Relaxed structures: SrTiO3

In strained SrTiO3, one Ti atom in 8 was replaced by Ta or Bi. All runs used one cell of 40 atoms, in which the atoms and the lattice normal to the strained plane relaxed.

SrTiO3 (P4/mmm), under -0.75% of biaxial strain in the (001) plane, relaxed in PBEsol (VASP):
{"group": "P4/mmm", "cell": {"a": 3.867, "c": 3.914}, "sites": [["O", "1c", 0.5, 0.5, 0], ["O", "2e", 0, 0.5, 0.5], ["Sr", "1a", 0, 0, 0], ["Ti", "1d", 0.5, 0.5, 0.5]]}

Ta substituting for Ti in SrTiO3 (P4/mmm), under -0.75% of biaxial strain in the (001) plane, 1 in 8, relaxed in PBEsol (VASP):
{"group": "I4/mmm", "cell": {"a": 10.937, "c": 7.885}, "sites": [["O", "4d", 0, 0.5, 0.25], ["O", "4e", 0, 0, 0.2509], ["O", "8f", 0.25, 0.25, 0.25], ["O", "8h", 0.1243, 0.1243, 0.5], ["O", "8h", 0.1263, 0.1263, 0], ["O", "16l", 0.1248, 0.3748, 0.5], ["Sr", "16n", 0, 0.2548, 0.2522], ["Ta", "2a", 0, 0, 0], ["Ti", "2b", 0, 0, 0.5], ["Ti", "4c", 0, 0.5, 0], ["Ti", "8h", 0.2474, 0.2474, 0.5]]}

Bi substituting for Ti in SrTiO3 (P4/mmm), under -0.75% of biaxial strain in the (001) plane, 1 in 8, relaxed in PBEsol (VASP):
{"group": "I4/mmm", "cell": {"a": 10.937, "c": 7.986}, "sites": [["Bi", "2a", 0, 0, 0], ["O", "4d", 0, 0.5, 0.25], ["O", "4e", 0, 0, 0.2628], ["O", "8f", 0.25, 0.25, 0.25], ["O", "8h", 0.1242, 0.1242, 0.5], ["O", "8h", 0.1331, 0.1331, 0], ["O", "16l", 0.1229, 0.374, 0.5], ["Sr", "16n", 0, 0.2564, 0.2521], ["Ti", "2b", 0, 0, 0.5], ["Ti", "4c", 0, 0.5, 0], ["Ti", "8h", 0.2458, 0.2458, 0.5]]}
